Relaxed structures: Zr2AuAg

In Zr2AuAg, one Ag atom in 8 was replaced by Zn or Cd. All runs used one cell of 32 atoms, in which the atoms and the lattice relaxed.

Zr2AuAg (I4/mmm), relaxed in r2SCAN:
{"group": "I4/mmm", "cell": {"a": 4.28, "c": 8.494}, "sites": [["Ag", "2a", 0, 0, 0], ["Au", "2b", 0, 0, 0.5], ["Zr", "4d", 0, 0.5, 0.25]]}

Zr2AuAg (I4/mmm), relaxed in HSE06:
{"group": "I4/mmm", "cell": {"a": 4.286, "c": 8.492}, "sites": [["Ag", "2a", 0, 0, 0], ["Au", "2b", 0, 0, 0.5], ["Zr", "4d", 0, 0.5, 0.25]]}

Zr2AuAg (I4/mmm), relaxed in HISS:
{"group": "I4/mmm", "cell": {"a": 4.367, "c": 8.266}, "sites": [["Ag", "2a", 0, 0, 0], ["Au", "2b", 0, 0, 0.5], ["Zr", "4d", 0, 0.5, 0.25]]}

Zn substituting for Ag in Zr2AuAg (I4/mmm), 1 in 8, relaxed in r2SCAN:
{"group": "I4/mmm", "cell": {"a": 8.561, "c": 16.92}, "sites": [["Ag", "2b", 0, 0, 0.5], ["Ag", "4c", 0, 0.5, 0], ["Ag", "8f", 0.25, 0.25, 0.25], ["Au", "4d", 0, 0.5, 0.25], ["Au", "4e", 0, 0, 0.2504], ["Au", "8h", 0.2482, 0.2482, 0], ["Zn", "2a", 0, 0, 0], ["Zr", "16n", 0, 0.2481, 0.1239], ["Zr", "16n", 0, 0.2496, 0.375]]}

Zn substituting for Ag in Zr2AuAg (I4/mmm), 1 in 8, relaxed in PBEsol:
{"group": "I4/mmm", "cell": {"a": 8.453, "c": 16.806}, "sites": [["Ag", "2b", 0, 0, 0.5], ["Ag", "4c", 0, 0.5, 0], ["Ag", "8f", 0.25, 0.25, 0.25], ["Au", "4d", 0, 0.5, 0.25], ["Au", "4e", 0, 0, 0.2505], ["Au", "8h", 0.2485, 0.2485, 0], ["Zn", "2a", 0, 0, 0], ["Zr", "16n", 0, 0.2485, 0.1241], ["Zr", "16n", 0, 0.2496, 0.375]]}

Zn substituting for Ag in Zr2AuAg (I4/mmm), 1 in 8, relaxed in HSE06:
{"group": "I4/mmm", "cell": {"a": 8.584, "c": 16.891}, "sites": [["Ag", "2b", 0, 0, 0.5], ["Ag", "4c", 0, 0.5, 0], ["Ag", "8f", 0.25, 0.25, 0.25], ["Au", "4d", 0, 0.5, 0.25], ["Au", "4e", 0, 0, 0.2503], ["Au", "8h", 0.2483, 0.2483, 0], ["Zn", "2a", 0, 0, 0], ["Zr", "16n", 0, 0.2482, 0.1239], ["Zr", "16n", 0, 0.2493, 0.3751]]}

Zn substituting for Ag in Zr2AuAg (I4/mmm), 1 in 8, relaxed in HISS:
{"group": "I4/mmm", "cell": {"a": 8.736, "c": 16.462}, "sites": [["Ag", "2b", 0, 0, 0.5], ["Ag", "4c", 0, 0.5, 0], ["Ag", "8f", 0.25, 0.25, 0.25], ["Au", "4d", 0, 0.5, 0.25], ["Au", "4e", 0, 0, 0.2507], ["Au", "8h", 0.2481, 0.2481, 0], ["Zn", "2a", 0, 0, 0], ["Zr", "16n", 0, 0.2477, 0.1239], ["Zr", "16n", 0, 0.2499, 0.3751]]}

Cd substituting for Ag in Zr2AuAg (I4/mmm), 1 in 8, relaxed in r2SCAN:
{"group": "I4/mmm", "cell": {"a": 8.564, "c": 17.049}, "sites": [["Ag", "2b", 0, 0, 0.5], ["Ag", "4c", 0, 0.5, 0], ["Ag", "8f", 0.25, 0.25, 0.25], ["Au", "4d", 0, 0.5, 0.25], ["Au", "4e", 0, 0, 0.2497], ["Au", "8h", 0.249, 0.249, 0], ["Cd", "2a", 0, 0, 0], ["Zr", "16n", 0, 0.2476, 0.3756], ["Zr", "16n", 0, 0.2531, 0.1267]]}

Cd substituting for Ag in Zr2AuAg (I4/mmm), 1 in 8, relaxed in PBEsol:
{"group": "I4/mmm", "cell": {"a": 8.465, "c": 16.903}, "sites": [["Ag", "2b", 0, 0, 0.5], ["Ag", "4c", 0, 0.5, 0], ["Ag", "8f", 0.25, 0.25, 0.25], ["Au", "4d", 0, 0.5, 0.25], ["Au", "4e", 0, 0, 0.2496], ["Au", "8h", 0.2495, 0.2495, 0], ["Cd", "2a", 0, 0, 0], ["Zr", "16n", 0, 0.2478, 0.3754], ["Zr", "16n", 0, 0.2531, 0.1266]]}

Cd substituting for Ag in Zr2AuAg (I4/mmm), 1 in 8, relaxed in HSE06:
{"group": "I4/mmm", "cell": {"a": 8.582, "c": 17.028}, "sites": [["Ag", "2b", 0, 0, 0.5], ["Ag", "4c", 0, 0.5, 0], ["Ag", "8f", 0.25, 0.25, 0.25], ["Au", "4d", 0, 0.5, 0.25], ["Au", "4e", 0, 0, 0.2498], ["Au", "8h", 0.2487, 0.2487, 0], ["Cd", "2a", 0, 0, 0], ["Zr", "16n", 0, 0.2472, 0.3758], ["Zr", "16n", 0, 0.2534, 0.1269]]}

Cd substituting for Ag in Zr2AuAg (I4/mmm), 1 in 8, relaxed in HISS:
{"group": "I4/mmm", "cell": {"a": 8.741, "c": 16.573}, "sites": [["Ag", "2b", 0, 0, 0.5], ["Ag", "4c", 0, 0.5, 0], ["Ag", "8f", 0.25, 0.25, 0.25], ["Au", "4d", 0, 0.5, 0.25], ["Au", "4e", 0, 0, 0.2498], ["Au", "8h", 0.2478, 0.2478, 0], ["Cd", "2a", 0, 0, 0], ["Zr", "16n", 0, 0.2476, 0.3758], ["Zr", "16n", 0, 0.2528, 0.1268]]}
